Orthorhombic YZrAg2 from first principles

YZrAg2 was built from YZrPd2 (Amm2) by replacing Pd by Ag.

Structure relaxed by r2SCAN in a DFT program. Relaxed separately: the hybrid HSE06.

Computing times, on virtual CPUs of a shared AMD EPYC server
Method | k-points | One run
r2SCAN | 8×11×11 | 90 s on 1 CPU
r2SCAN+SOC | 8×11×11 | 2.9 min on 2 CPUs
HSE06 | 7×9×9 | 85 s on 6 CPUs
HISS | 7×9×9 | 89 s on 6 CPUs
One run is the wall time to compute the 4-atom cell from scratch, at fixed geometry with those k-points, plus any analysis of its bands, orbitals and charges, which differs between methods.

The plasma energy is the unscreened one, from the bands' slopes on the Fermi surface, which was sampled on a fine grid of its own, and not on the k-mesh. It is not the plasmon's energy, which is shifted by transitions between bands. Among metals that have been measured, Drude fits to optical data mostly come within 10% of such values for simple and noble metals. They are up to about 40% lower for transition metals and their compounds, and lower still for strongly correlated ones. The mean over directions is a root mean square. The product ρλ of resistivity and mean free path follows from the Fermi surface alone, which was sampled on a fine grid of its own, and not on the k-mesh. It assumes one mean free path λ for all electrons, and gives neither ρ nor λ by itself. The smaller it is, the less resistivity a thin film's or wire's surfaces add. As a guide to real films it is rough: among metals that have been measured, fits to resistivity against thickness match it for some, and are larger for most, at times tenfold. The mean over directions is a harmonic one. HSE06 tends to make a metal's bands too wide and its moments too large, so a GGA is often nearer to measurement.

The crystal is orthorhombic, Amm2 (No. 38), with a = 4.644 Å, b = 3.434 Å, c = 11.135 Å. Its sites are Y 2a (0, 0, 0.9886); Zr 2b (1/2, 0, 0.2905); Ag 2a (0, 0, 0.7212), 2b (1/2, 0, 0.5670).

At 0 K, PBEsol in a DFT program finds an imaginary vibration in a supercell of 192 atoms, which may only come from too few k-points.

Property | r2SCAN | HSE06
Formation energy (eV/atom) | −0.081 | −0.047
Volume per atom (Å³) | 22.20 | 22.40
Drude plasma energy (mean over directions), in eV | 3.13 | n/a
Resistivity times mean free path, ρλ (mean over directions), in 10⁻¹⁶ Ω m² | 13.1 | n/a

It has no band gap in r2SCAN, and the states at the Fermi level are mainly Zr d and Y d. It has none in HSE06 or HISS either.